Sr2Ca2MgAg (P-1)

This crystal was built from SrCaAg (C2/m) by replacing 50% of the Ag by Mg in an ordered pattern.

r2SCAN: meta-GGA DFT (VASP), gave the structure
PBEsol: plane-wave DFT (VASP), relaxed for itself
PET-OMat-S: machine-learned potential, relaxed for itself

Computing times, on virtual CPUs of a shared Intel Xeon server
Method | k-points | One run
r2SCAN (VASP) | 6×5×5 | not given
r2SCAN (GPAW) | 6×5×5 | 26 min on 8 CPUs
PBEsol (VASP) | 6×5×5 | not given
MS-B86bl (VASP) | 6×5×5 | not given
PET-OMat-S | n/a | under 1 s on 1 CPU
One run is the wall time to compute the 12-atom cell from scratch, at fixed geometry with those k-points, plus any analysis of its bands, orbitals and charges, which differs between methods.

The density of states is a broadened average over interpolated bands, and can be 20% or more from the value at the Fermi level itself.

The crystal is triclinic (P-1). Its primitive cell in extended XYZ format, in Å:
12
Lattice="-6.4584 -2.4433 0.0068 -1.3796 2.4245 -7.2769 -0.0031 -9.7653 -0.0212" pbc="T T T"
Ca -1.891 -7.478 -0.591
Ca -1.972 -2.29 -0.631
Ca -5.868 -2.611 -6.65
Ca -5.951 -7.189 -6.711
Sr -2.088 -7.416 -4.782
Sr -2.129 -2.389 -4.808
Sr -5.71 -2.513 -2.472
Sr -5.755 -7.251 -2.52
Mg -4.784 0.003 -4.753
Mg -3.055 -4.904 -2.528
Ag -4.654 -4.919 -4.874
Ag -3.188 -9.748 -2.428

At 0 K, PET-OMat-S finds no imaginary vibration in a supercell of 48 atoms.

Property | r2SCAN | PBEsol | PET-OMat-S
Formation energy (eV/atom) | −0.092 | −0.091 | −0.118
Volume per atom (Å³) | 38.28 | 36.38 | 38.17
Bulk modulus (GPa) | n/a | n/a | 19
Density of states within 0.4 eV of E_F (states/eV per atom) | 0.91 | 1.00 | n/a

It has no band gap in r2SCAN.